Crystal record: TiHfGaAl (Pmmm)

TiHfGaAl was modelled from TiNbGaAl (Pmmm) by replacing Nb by Hf.

r2SCAN: meta-GGA DFT (our DFT code), gave the structure
HSE06: hybrid DFT (our DFT code), relaxed for itself
PBEsol: plane-wave DFT (our DFT code), relaxed for itself
MACE-MPA-0: machine-learned potential, relaxed for itself

Computing times, on virtual CPUs of a shared AMD EPYC server
Method | k-points | One run
r2SCAN (our DFT code) | 10×10×10 | 58 s on 1 CPU
PBEsol (our DFT code) | 10×10×10 | 33 s on 1 CPU
TPSS (VASP) | 10×10×10 | not given
rMS-RPBEl (VASP) | 10×10×10 | not given
HSE06 (our DFT code) | 8×8×8 | 45 s on 4 CPUs
HISS (our DFT code) | 8×8×8 | 45 s on 4 CPUs
MACE-MPA-0 | n/a | under 1 s on 1 CPU
One run is the wall time to compute the 4-atom cell from scratch, at fixed geometry with those k-points, plus any analysis of its bands, orbitals and charges, which differs between methods.

The Fermi velocity is from interpolated bands, which at times puts it 10 to 20% too low. HSE06 tends to make a metal's bands too wide and its moments too large, so a GGA is often nearer to measurement. The density of states is a broadened average over interpolated bands, and can be 20% or more from the value at the Fermi level itself.

Orthorhombic, Pmmm (No. 47), with a = 4.070 Å, b = 4.088 Å, c = 4.095 Å
Al 1d (1/2, 0, 1/2)
Ti 1a (0, 0, 0)
Ga 1g (0, 1/2, 1/2)
Hf 1f (1/2, 1/2, 0)

At 0 K, r2SCAN finds no imaginary vibration at the zone centre.

Property | r2SCAN | HSE06 | PBEsol | MACE-MPA-0
Formation energy (eV/atom) | −0.448 | −0.445 | −0.430 | −0.415
Volume per atom (Å³) | 17.03 | 17.18 | 16.70 | 17.04
Bulk modulus (GPa) | n/a | 120 | 122 | 118
Density of states at E_F (states/eV per atom) | 0.64 | 0.50 | 0.72 | n/a
Shear modulus (GPa) | n/a | 78 | 69 | 69
Debye temperature from elasticity (K) | n/a | 404 | 379 | 382
Highest phonon at Γ (cm⁻¹) | 314 | 307 | 312 | 274
Mean Fermi velocity (10⁵ m/s) | 4.9 | 5.7 | 4.4 | n/a

It has no band gap in r2SCAN, and the states at the Fermi level are mainly Ti d and Hf d. It has none in HSE06 or HISS either.